Monoclinic AlNbN2Br2 from first principles

The starting structure is that of TiSe2 (P-3m1), with Se replaced by equal parts of N and Br and Ti replaced by equal parts of Al and Nb in one ordered arrangement.

How was it computed?
Structure relaxed by PBE+D3(BJ) in the program VASP. Also run on that structure: the hybrid HSE06 (VASP) and r2SCAN (GPAW).

Computing times, on virtual CPUs of a shared server
Method | k-points | One run
PBE+D3(BJ) (VASP) | 4×7×4 | not given
r2SCAN (GPAW) | 4×7×4 | 4.3 min on 2 CPUs
HSE06 (VASP) | 2×4×2 | not given
One run is the wall time to compute the 6-atom cell from scratch, at fixed geometry with those k-points, plus any analysis of its bands, orbitals and charges, which differs between methods.

The HSE06 k-mesh misses a band edge, which was reached by a step of 0.23 eV along the PBE+D3(BJ) bands. The formation energy's elemental references include the Br2 molecule. In PBE+D3(BJ), the conduction edge lies off the points of symmetry and was only roughly located, which at times puts the electron mass 10% or more off.

What does the calculation predict?
Property | Method and value
Band gap (eV) | PBE+D3(BJ) gives 1.04, HSE06 gives 2.00, r2SCAN gives 1.37
Formation energy (eV/atom) | PBE+D3(BJ) gives −0.930
Volume per atom (Å³) | PBE+D3(BJ) gives 17.27
Mean static permittivity | PBE+D3(BJ) gives 16.8
Bulk modulus (GPa) | PBE+D3(BJ) gives 56
Harmonic-mean electron mass (m_e) | PBE+D3(BJ) gives 0.731

In PBE+D3(BJ) the gap is indirect; the valence edge is mainly Br p; the conduction edge is mainly Nb d.

What is known of its stability?
At 0 K, PBE+D3(BJ) finds no imaginary vibration at the zone centre.

Where are the atoms?
data_AlNbN2Br2
_symmetry_space_group_name_H-M 'Pm'
_symmetry_Int_Tables_number 6
_cell_length_a 5.633
_cell_length_b 3.261
_cell_length_c 5.664
_cell_angle_alpha 90
_cell_angle_beta 94.99
_cell_angle_gamma 90
loop_
_atom_site_label
_atom_site_fract_x
_atom_site_fract_y
_atom_site_fract_z
N1 0.8133 0.5 0.8259
N2 0.8219 0 0.3209
Al1 0.9069 0.5 0.501
Br1 0.2569 0 0.6724
Br2 0.2802 0.5 0.174
Nb1 0.9208 0 0.0058